Relaxed structures: La2CoIn5Ga5

Biaxial strain was applied to La2CoIn5Ga5 in the (100) plane. Positive strain is tensile. The atoms and the rest of the lattice relaxed, so that the only stress is the imposed one.

La2CoIn5Ga5 (I-4m2), -1% biaxial strain in the (100) plane, relaxed in PBE:
{"group": "Imm2", "cell": {"a": 4.496, "b": 4.58, "c": 29.719}, "sites": [["Co", "2b", 0, 0.5, 0.5], ["Ga", "2a", 0, 0, 0.042], ["Ga", "2a", 0, 0, 0.2486], ["Ga", "2a", 0, 0, 0.4582], ["Ga", "2a", 0, 0, 0.5418], ["Ga", "2a", 0, 0, 0.9579], ["In", "2a", 0, 0, 0.7513], ["In", "2b", 0, 0.5, 0.0972], ["In", "2b", 0, 0.5, 0.1904], ["In", "2b", 0, 0.5, 0.8097], ["In", "2b", 0, 0.5, 0.9029], ["La", "2b", 0, 0.5, 0.3778], ["La", "2b", 0, 0.5, 0.6221]]}

La2CoIn5Ga5 (I-4m2), -0.5% biaxial strain in the (100) plane, relaxed in PBE:
{"group": "Imm2", "cell": {"a": 4.519, "b": 4.56, "c": 29.869}, "sites": [["Co", "2a", 0, 0, 0.5], ["Ga", "2b", 0, 0.5, 0.0418], ["Ga", "2b", 0, 0.5, 0.2493], ["Ga", "2b", 0, 0.5, 0.4583], ["Ga", "2b", 0, 0.5, 0.5418], ["Ga", "2b", 0, 0.5, 0.9581], ["In", "2a", 0, 0, 0.0972], ["In", "2a", 0, 0, 0.1902], ["In", "2a", 0, 0, 0.8098], ["In", "2a", 0, 0, 0.9028], ["In", "2b", 0, 0.5, 0.7507], ["La", "2a", 0, 0, 0.3785], ["La", "2a", 0, 0, 0.6215]]}

La2CoIn5Ga5 (I-4m2), +0.5% biaxial strain in the (100) plane, relaxed in PBE:
{"group": "Imm2", "cell": {"a": 4.524, "b": 4.564, "c": 30.169}, "sites": [["Co", "2b", 0, 0.5, 0.5], ["Ga", "2a", 0, 0, 0.0415], ["Ga", "2a", 0, 0, 0.2494], ["Ga", "2a", 0, 0, 0.4586], ["Ga", "2a", 0, 0, 0.5415], ["Ga", "2a", 0, 0, 0.9584], ["In", "2a", 0, 0, 0.7507], ["In", "2b", 0, 0.5, 0.0972], ["In", "2b", 0, 0.5, 0.19], ["In", "2b", 0, 0.5, 0.81], ["In", "2b", 0, 0.5, 0.9029], ["La", "2b", 0, 0.5, 0.3799], ["La", "2b", 0, 0.5, 0.62]]}

La2CoIn5Ga5 (I-4m2), +1% biaxial strain in the (100) plane, relaxed in PBE:
{"group": "Imm2", "cell": {"a": 4.509, "b": 4.587, "c": 30.319}, "sites": [["Co", "2a", 0, 0, 0.5], ["Ga", "2b", 0, 0.5, 0.0414], ["Ga", "2b", 0, 0.5, 0.2488], ["Ga", "2b", 0, 0.5, 0.4588], ["Ga", "2b", 0, 0.5, 0.5413], ["Ga", "2b", 0, 0.5, 0.9585], ["In", "2a", 0, 0, 0.0972], ["In", "2a", 0, 0, 0.19], ["In", "2a", 0, 0, 0.8101], ["In", "2a", 0, 0, 0.9029], ["In", "2b", 0, 0.5, 0.7512], ["La", "2a", 0, 0, 0.3806], ["La", "2a", 0, 0, 0.6193]]}

La2CoIn5Ga5 (I-4m2), +1% biaxial strain in the (100) plane, other dimensions held, relaxed in PBE:
{"group": "Imm2", "cell": {"a": 4.541, "b": 4.587, "c": 30.319}, "sites": [["Co", "2b", 0, 0.5, 0.5], ["Ga", "2a", 0, 0, 0.0413], ["Ga", "2a", 0, 0, 0.2493], ["Ga", "2a", 0, 0, 0.4588], ["Ga", "2a", 0, 0, 0.5413], ["Ga", "2a", 0, 0, 0.9586], ["In", "2a", 0, 0, 0.7507], ["In", "2b", 0, 0.5, 0.0971], ["In", "2b", 0, 0.5, 0.19], ["In", "2b", 0, 0.5, 0.8101], ["In", "2b", 0, 0.5, 0.9029], ["La", "2b", 0, 0.5, 0.3811], ["La", "2b", 0, 0.5, 0.6188]]}
